Relaxed structures: Ba2BiTaO6

In Ba2BiTaO6, every Bi atom was replaced by Sc, Ti or La. Each began in the structure of Ba2BiTaO6, and the atoms and the lattice relaxed within its symmetry.

Ba2TiTaO6 (P4/mmm), spin-polarized, relaxed in PBE:
{"group": "P4/mmm", "cell": {"a": 4.073, "c": 8.172}, "sites": [["Ba", "2g", 0, 0, 0.2641], ["O", "2e", 0, 0.5, 0.5], ["O", "2f", 0, 0.5, 0], ["O", "2h", 0.5, 0.5, 0.2465], ["Ta", "1c", 0.5, 0.5, 0], ["Ti", "1d", 0.5, 0.5, 0.5]]}

Ba2LaTaO6 (P4/mmm), unstable to distortion according to a learned potential, relaxed in PBE:
{"group": "P4/mmm", "cell": {"a": 4.389, "c": 8.834}, "sites": [["Ba", "2g", 0, 0, 0.2553], ["La", "1d", 0.5, 0.5, 0.5], ["O", "2e", 0, 0.5, 0.5], ["O", "2f", 0, 0.5, 0], ["O", "2h", 0.5, 0.5, 0.2167], ["Ta", "1c", 0.5, 0.5, 0]]}
